Relaxed structures: TiTaNbN3

In TiTaNbN3, every Ti atom was replaced by V or Hf. Each began in the structure of TiTaNbN3, and the atoms and the lattice relaxed within its symmetry.

TiTaNbN3 (P3m1), unstable to distortion according to a learned potential, relaxed in TPSS (VASP):
{"group": "P3m1", "cell": {"a": 3.067, "c": 7.715}, "sites": [["N", "1a", 0, 0, 0.0166], ["N", "1b", "1/3", "2/3", 0.6575], ["N", "1c", "2/3", "1/3", 0.3249], ["Nb", "1c", "2/3", "1/3", 0.8407], ["Ta", "1a", 0, 0, 0.4921], ["Ti", "1b", "1/3", "2/3", 0.1683]]}

VTaNbN3 (P3m1), unstable to distortion according to a learned potential, relaxed in r2SCAN (VASP):
{"group": "P3m1", "cell": {"a": 3.055, "c": 7.48}, "sites": [["N", "1a", 0, 0, 0.0163], ["N", "1b", "1/3", "2/3", 0.6586], ["N", "1c", "2/3", "1/3", 0.3226], ["Nb", "1c", "2/3", "1/3", 0.8408], ["Ta", "1a", 0, 0, 0.4905], ["V", "1b", "1/3", "2/3", 0.1712]]}

HfTaNbN3 (P3m1), unstable to distortion according to a learned potential, relaxed in r2SCAN (VASP):
{"group": "P3m1", "cell": {"a": 3.136, "c": 7.724}, "sites": [["Hf", "1b", "1/3", "2/3", 0.1661], ["N", "1a", 0, 0, 0.0032], ["N", "1b", "1/3", "2/3", 0.6599], ["N", "1c", "2/3", "1/3", 0.3358], ["Nb", "1c", "2/3", "1/3", 0.833], ["Ta", "1a", 0, 0, 0.502]]}

HfTaNbN3 (P3m1), unstable to distortion according to a learned potential, relaxed in TPSS (VASP):
{"group": "P3m1", "cell": {"a": 3.148, "c": 7.781}, "sites": [["Hf", "1b", "1/3", "2/3", 0.1675], ["N", "1a", 0, 0, 0.0053], ["N", "1b", "1/3", "2/3", 0.6574], ["N", "1c", "2/3", "1/3", 0.3363], ["Nb", "1c", "2/3", "1/3", 0.833], ["Ta", "1a", 0, 0, 0.5005]]}

HfTaNbN3 (P3m1), held on the lattice of TiTaNbN3, relaxed in r2SCAN (VASP):
{"group": "P3m1", "cell": {"a": 3.054, "c": 7.673}, "sites": [["Hf", "1b", "1/3", "2/3", 0.1664], ["N", "1a", 0, 0, 0.0028], ["N", "1b", "1/3", "2/3", 0.6616], ["N", "1c", "2/3", "1/3", 0.335], ["Nb", "1c", "2/3", "1/3", 0.8339], ["Ta", "1a", 0, 0, 0.5003]]}

HfTaNbN3 (P3m1), held on the lattice of TiTaNbN3, relaxed in PBEsol (VASP):
{"group": "P3m1", "cell": {"a": 3.039, "c": 7.589}, "sites": [["Hf", "1b", "1/3", "2/3", 0.1661], ["N", "1a", 0, 0, 0.9997], ["N", "1b", "1/3", "2/3", 0.6634], ["N", "1c", "2/3", "1/3", 0.3364], ["Nb", "1c", "2/3", "1/3", 0.8331], ["Ta", "1a", 0, 0, 0.5013]]}
